Crystal record: Ti2CrIr2NiAl2 (P-4m2)

Ti2CrIr2NiAl2 was modelled from Ti2CrIr2NiGa2 (P-4m2) by replacing Ga by Al.

How was it computed?
We optimised the atoms and lattice with plane-wave PBEsol in VASP, keeping the symmetry. For comparison we relaxed it with the machine-learned potential PET-OMat-S.

Computing times, on virtual CPUs of a shared AMD EPYC server
Method | k-points | One run
PBEsol (VASP) | 9×9×6 | not given
r2SCAN (our DFT code) | 9×9×6 | 2.4 min on 1 CPU
PET-OMat-S | n/a | under 1 s on 1 CPU
PBEsol+DMFT (w2dynamics) | 10×10×8 | not given
One run is the wall time to compute the 8-atom cell from scratch, at fixed geometry with those k-points, plus any analysis of its bands, orbitals and charges, which differs between methods. DMFT's k-points and times are for primitive cells, which can have fewer atoms, and one run covers its bands and all the iterations of its loop.

The anisotropy is the energy with the spins across an axis, as a mean over such directions, less that with them along it. Here that axis is the crystal's main axis of symmetry. It is the spin-orbit part alone, with no dipolar or shape energy, for a perfectly ordered crystal at 0 K, from the magnetic force theorem on a finer k-mesh than the one listed (in the first method, 15×15×11). In tests on 17 metals, PBEsol gave the measured sign for 16, but came within a factor of two for only 10. Bulk Ti2CrIr2NiAl2 was computed with parallel spins. At its relaxed geometry under PBEsol, the lower of two antiparallel starts ends about 25 meV per magnetic atom higher, and no other order was tried.

What does the calculation predict?
Property | PBEsol | PET-OMat-S
Formation energy (eV/atom) | −0.739 | −0.732
Spin moment per atom (μB) | 0.13 | n/a
Volume per atom (Å³) | 13.43 | 13.80
Magnetocrystalline anisotropy (positive for an easy axis), in meV/atom | −0.051 | n/a

It has no band gap in PBEsol. The hybrid HSE06 in our DFT code has no result, as its electronic state failed the program's own checks. Dynamical mean-field theory (PBEsol+DMFT in w2dynamics; U = 4.5 eV and J = 0.7 eV on Cr d; U = 8.5 eV and J = 0.93 eV on Ni d; U = 3.7 eV and J = 0.57 eV on Ti d) describes the paramagnet at 600 K. Such results depend on U and J. The paramagnet is a metal whose quasiparticles are damped, so its mass enhancement is rough. It has a mass enhancement of 2.2 and unscreened d moments of up to 1.5 μB.

What is known of its stability?
At 0 K, PBEsol in our DFT code finds no imaginary vibration at the zone centre.

Where are the atoms?
The crystal is tetragonal (P-4m2). Its primitive cell in extended XYZ format, in Å:
8
Lattice="4.234 0 0 0 4.234 0 0 0 5.9936" pbc="T T T"
Ti 0 2.117 1.476
Ti 2.117 0 4.518
Cr 0 0 0
Ni 2.117 2.117 2.997
Al 0 2.117 4.472
Al 2.117 0 1.522
Ir 2.117 2.117 0
Ir 0 0 2.997